Relaxed structures: InAu2SbBi2

Films of InAu2SbBi2 with (11-20) faces were cut to different thicknesses. Each has the bulk's composition, and bare surfaces. Indices refer to the conventional cell of the ordered crystal (R3m). The in-plane lattice was held at the bulk's, and all atoms relaxed.

InAu2SbBi2 (R3m), relaxed in r2SCAN (our DFT code):
{"group": "R3m", "cell": {"a": 4.644, "c": 26.196}, "sites": [["Au", "3a", 0, 0, 0.5109], ["Au", "3a", 0, 0, 0.9878], ["Bi", "3a", 0, 0, 0.1257], ["Bi", "3a", 0, 0, 0.378], ["In", "3a", 0, 0, 0.8754], ["Sb", "3a", 0, 0, 0.6223]]}

InAu2SbBi2 (R3m), relaxed in BLYP (SIESTA):
{"group": "R3m", "cell": {"a": 4.946, "c": 26.062}, "sites": [["Au", "3a", 0, 0, 0.0112], ["Au", "3a", 0, 0, 0.4902], ["Bi", "3a", 0, 0, 0.6174], ["Bi", "3a", 0, 0, 0.8799], ["In", "3a", 0, 0, 0.1257], ["Sb", "3a", 0, 0, 0.3755]]}

The (11-20) surface of InAu2SbBi2 (R3m), 4.7 Å film, relaxed in PBEsol (our DFT code):
12
Lattice="8.6457 0.0095 0 -2.5844 7.7544 0 0 0 15.3625" pbc="T T F"
Bi 1.271 4.006 6.137
In 4.523 3.233 6.22
Sb 6.924 1.228 6.42
Bi -0.5 6.552 6.51
Au 4.399 0.569 7.079
Au 7.182 3.832 7.143
Au 5.889 7.71 8.219
Au 3.106 4.446 8.283
Bi 0.792 2.674 8.853
Sb 5.632 5.105 8.943
In 3.231 7.11 9.143
Bi 2.563 0.129 9.225

The (11-20) surface of InAu2SbBi2 (R3m), 4.7 Å film, relaxed in r2SCAN (our DFT code):
12
Lattice="9.1313 0.2169 0 -2.5435 7.6317 0 0 0 15.3625" pbc="T T F"
In 4.96 3.338 5.958
Bi 1.395 3.891 6.163
Bi -0.423 6.356 6.538
Sb 7.25 1.355 6.55
Au 7.656 3.976 7.068
Au 4.763 0.921 7.516
Au 3.491 4.737 7.846
Au 6.384 7.792 8.295
Bi 0.849 2.54 8.824
Sb 5.978 5.17 8.812
Bi 2.667 0.076 9.199
In 3.688 7.154 9.404

The (11-20) surface of InAu2SbBi2 (R3m), 4.7 Å film, relaxed in BLYP (SIESTA):
12
Lattice="9.1543 0.0425 0 -2.7073 8.1231 0 0 0 15.3625" pbc="T T F"
In 4.846 3.445 5.807
Bi 1.312 4.143 6.096
Sb 7.315 1.303 6.406
Bi -0.505 6.694 6.559
Au 7.532 4.023 7.054
Au 4.772 0.849 7.409
Au 3.419 4.91 7.954
Au 6.179 8.085 8.308
Bi 0.849 2.633 8.804
Sb 5.961 5.364 8.956
Bi 2.665 0.081 9.267
In 3.492 7.506 9.556

The (11-20) surface of InAu2SbBi2 (R3m), 7.1 Å film, relaxed in PBEsol (our DFT code):
18
Lattice="8.6457 0.0095 0 -2.5844 7.7544 0 0 0 17.7249" pbc="T T F"
In 4.44 2.896 6.415
Bi 1.608 4.863 6.391
Sb 7.079 1.062 6.484
Bi -0.996 6.729 6.452
Au 4.515 0.021 6.726
Au 7.173 3.818 6.763
Au 8.439 0.027 8.862
Bi 2.726 0.875 8.862
Bi 0.355 3.008 8.862
Au 3.186 3.916 8.862
Sb 5.799 4.929 8.862
In 3.255 6.726 8.862
Au 4.515 0.021 10.998
Au 7.173 3.818 10.962
Sb 7.079 1.062 11.241
In 4.44 2.896 11.31
Bi 1.608 4.863 11.334
Bi -0.996 6.729 11.273

The (11-20) surface of InAu2SbBi2 (R3m), 9.4 Å film, relaxed in PBEsol (our DFT code):
24
Lattice="8.6457 0.0095 0 -2.5844 7.7544 0 0 0 20.0874" pbc="T T F"
Sb 7.037 1.03 6.391
In 4.396 2.886 6.434
Bi 1.757 4.822 6.515
Bi -1.018 6.585 6.483
Au 1.922 7.729 6.694
Au 7.045 3.737 6.798
Au 8.431 0.029 8.598
Bi 2.782 1.012 8.772
Bi 0.282 3.017 8.893
In 3.231 6.764 8.928
Au 3.223 3.988 8.973
Sb 5.926 4.994 8.981
Au 4.516 0.111 11.114
Sb 7.218 1.117 11.106
In 4.523 2.887 11.159
Bi -1.01 6.895 11.194
Bi 1.49 4.89 11.315
Au 7.139 3.906 11.49
Au 5.753 7.614 13.29
Au 3.214 3.852 13.393
Bi 3.049 0.944 13.572
Bi 0.274 2.708 13.604
Sb 5.745 4.907 13.696
In 3.103 6.763 13.654
